Relaxed structures: CuAl2Se4

In CuAl2Se4, every Cu atom was replaced by Pd or Cd. Each began in the structure of CuAl2Se4, and the atoms and the lattice relaxed within its symmetry.

CuAl2Se4 (I-42m), relaxed in AM05 (VASP):
{"group": "I-42m", "cell": {"a": 5.256, "c": 11.665}, "sites": [["Al", "4d", 0, 0.5, 0.25], ["Cu", "2a", 0, 0, 0], ["Se", "8i", 0.2366, 0.2366, 0.6197]]}

CuAl2Se4 (I-42m), relaxed in rMS-RPBEl (VASP):
{"group": "I-42m", "cell": {"a": 5.345, "c": 11.841}, "sites": [["Al", "4d", 0, 0.5, 0.25], ["Cu", "2a", 0, 0, 0], ["Se", "8i", 0.242, 0.242, 0.6229]]}

CuAl2Se4 (I-42m), relaxed in LDA (SIESTA):
{"group": "I-42m", "cell": {"a": 5.234, "c": 11.449}, "sites": [["Al", "4d", 0, 0.5, 0.25], ["Cu", "2a", 0, 0, 0], ["Se", "8i", 0.23, 0.23, 0.6173]]}

PdAl2Se4 (I-42m), relaxed in PBEsol (our DFT code):
{"group": "I-42m", "cell": {"a": 5.182, "c": 11.926}, "sites": [["Al", "4d", 0, 0.5, 0.25], ["Pd", "2a", 0, 0, 0], ["Se", "8i", 0.2224, 0.2224, 0.6207]]}

PdAl2Se4 (I-42m), relaxed in AM05 (VASP):
{"group": "I-42m", "cell": {"a": 5.205, "c": 12.071}, "sites": [["Al", "4d", 0, 0.5, 0.25], ["Pd", "2a", 0, 0, 0], ["Se", "8i", 0.2269, 0.2269, 0.6224]]}

PdAl2Se4 (I-42m), relaxed in rMS-RPBEl (VASP):
{"group": "I-42m", "cell": {"a": 5.299, "c": 12.307}, "sites": [["Al", "4d", 0, 0.5, 0.25], ["Pd", "2a", 0, 0, 0], ["Se", "8i", 0.2353, 0.2353, 0.6261]]}

PdAl2Se4 (I-42m), relaxed in HSE06 (VASP):
{"group": "I-42m", "cell": {"a": 5.208, "c": 12.21}, "sites": [["Al", "4d", 0, 0.5, 0.25], ["Pd", "2a", 0, 0, 0], ["Se", "8i", 0.2269, 0.2269, 0.6251]]}

PdAl2Se4 (I-42m), relaxed in LDA (SIESTA):
{"group": "I-42m", "cell": {"a": 5.196, "c": 11.819}, "sites": [["Al", "4d", 0, 0.5, 0.25], ["Pd", "2a", 0, 0, 0], ["Se", "8i", 0.2196, 0.2196, 0.6202]]}

CdAl2Se4 (I-42m), relaxed in r2SCAN (our DFT code):
{"group": "I-42m", "cell": {"a": 5.491, "c": 11.981}, "sites": [["Al", "4d", 0, 0.5, 0.25], ["Cd", "2a", 0, 0, 0], ["Se", "8i", 0.2263, 0.2263, 0.631]]}

CdAl2Se4 (I-42m), relaxed in PBEsol (our DFT code):
{"group": "I-42m", "cell": {"a": 5.459, "c": 11.741}, "sites": [["Al", "4d", 0, 0.5, 0.25], ["Cd", "2a", 0, 0, 0], ["Se", "8i", 0.2208, 0.2208, 0.6273]]}

CdAl2Se4 (I-42m), relaxed in AM05 (VASP):
{"group": "I-42m", "cell": {"a": 5.48, "c": 11.933}, "sites": [["Al", "4d", 0, 0.5, 0.25], ["Cd", "2a", 0, 0, 0], ["Se", "8i", 0.2241, 0.2241, 0.6294]]}

CdAl2Se4 (I-42m), relaxed in rMS-RPBEl (VASP):
{"group": "I-42m", "cell": {"a": 5.543, "c": 12.258}, "sites": [["Al", "4d", 0, 0.5, 0.25], ["Cd", "2a", 0, 0, 0], ["Se", "8i", 0.2298, 0.2298, 0.6329]]}

CdAl2Se4 (I-42m), relaxed in HSE06 (VASP):
{"group": "I-42m", "cell": {"a": 5.483, "c": 12.07}, "sites": [["Al", "4d", 0, 0.5, 0.25], ["Cd", "2a", 0, 0, 0], ["Se", "8i", 0.227, 0.227, 0.6319]]}

CdAl2Se4 (I-42m), relaxed in LDA (SIESTA):
{"group": "I-42m", "cell": {"a": 5.456, "c": 11.567}, "sites": [["Al", "4d", 0, 0.5, 0.25], ["Cd", "2a", 0, 0, 0], ["Se", "8i", 0.2184, 0.2184, 0.6255]]}

CdAl2Se4 (I-42m), held on the lattice of CuAl2Se4, relaxed in r2SCAN (our DFT code):
{"group": "I-42m", "cell": {"a": 5.296, "c": 11.663}, "sites": [["Al", "4d", 0, 0.5, 0.25], ["Cd", "2a", 0, 0, 0], ["Se", "8i", 0.2176, 0.2176, 0.6266]]}

CdAl2Se4 (I-42m), held on the lattice of CuAl2Se4, relaxed in PBEsol (our DFT code):
{"group": "I-42m", "cell": {"a": 5.233, "c": 11.533}, "sites": [["Al", "4d", 0, 0.5, 0.25], ["Cd", "2a", 0, 0, 0], ["Se", "8i", 0.2121, 0.2121, 0.6232]]}

CdAl2Se4 (I-42m), held on the lattice of CuAl2Se4, relaxed in AM05 (VASP):
{"group": "I-42m", "cell": {"a": 5.256, "c": 11.664}, "sites": [["Al", "4d", 0, 0.5, 0.25], ["Cd", "2a", 0, 0, 0], ["Se", "8i", 0.2142, 0.2142, 0.6247]]}

CdAl2Se4 (I-42m), held on the lattice of CuAl2Se4, relaxed in rMS-RPBEl (VASP):
{"group": "I-42m", "cell": {"a": 5.345, "c": 11.842}, "sites": [["Al", "4d", 0, 0.5, 0.25], ["Cd", "2a", 0, 0, 0], ["Se", "8i", 0.2193, 0.2193, 0.6276]]}

CdAl2Se4 (I-42m), held on the lattice of CuAl2Se4, relaxed in HSE06 (VASP):
{"group": "I-42m", "cell": {"a": 5.251, "c": 11.87}, "sites": [["Al", "4d", 0, 0.5, 0.25], ["Cd", "2a", 0, 0, 0], ["Se", "8i", 0.2179, 0.2179, 0.6277]]}

CdAl2Se4 (I-42m), held on the lattice of CuAl2Se4, relaxed in LDA (SIESTA):
{"group": "I-42m", "cell": {"a": 5.234, "c": 11.45}, "sites": [["Al", "4d", 0, 0.5, 0.25], ["Cd", "2a", 0, 0, 0], ["Se", "8i", 0.2116, 0.2116, 0.6224]]}
